Ta3NbS8 (Imm2)

The starting structure is that of TaS2 (P6_3/mmc), with 1/4 of the Ta replaced by Nb in one ordered arrangement.

PBE+D3(BJ): plane-wave DFT (VASP), gave the structure

Computing times, on virtual CPUs of a shared server
Method | k-points | One run
PBE+D3(BJ) (VASP) | 9×9×9 | 4.6 min on 8 CPUs
r2SCAN+rVV10 (VASP) | 9×9×9 | 5.9 min on 16 CPUs
One run is the wall time to compute the 12-atom cell from scratch, at fixed geometry with those k-points, plus any analysis of its bands, orbitals and charges, which differs between methods.

The density of states is a broadened average over interpolated bands, and can be 20% or more from the value at the Fermi level itself. The orbitals' densities at the program's own Fermi level add up to more than the PBE+D3(BJ) density of states. Two such values in three are over 10% too low, and some by half. The formation energy's elemental references include the S8 molecule.

The crystal is orthorhombic (Imm2). Its primitive cell in POSCAR format:
Ta3NbS8
1.0
3.2966 0 0
0 0 5.7227
1.6483 -11.6838 2.8613
S Nb Ta
8 1 3
Direct
0.4336 0.7674 0.1327
0.183 0.849 0.6341
0.3171 0.983 0.366
0.5663 0.9001 0.8673
0.9324 0.2663 0.1351
0.6831 0.349 0.634
0.8171 0.4831 0.3659
0.0675 0.4014 0.8649
0.4999 0.4957 0
0.9999 0.0056 0
0.2501 0.2496 0.5
0.7501 0.7497 0.5

Method | Formation energy (eV/atom) | Volume per atom (Å³) | Density of states within 0.4 eV of E_F (states/eV per atom)
PBE+D3(BJ) | −1.174 | 18.37 | 0.63

It has no band gap in PBE+D3(BJ), and the states at the Fermi level are mainly Ta d and S p.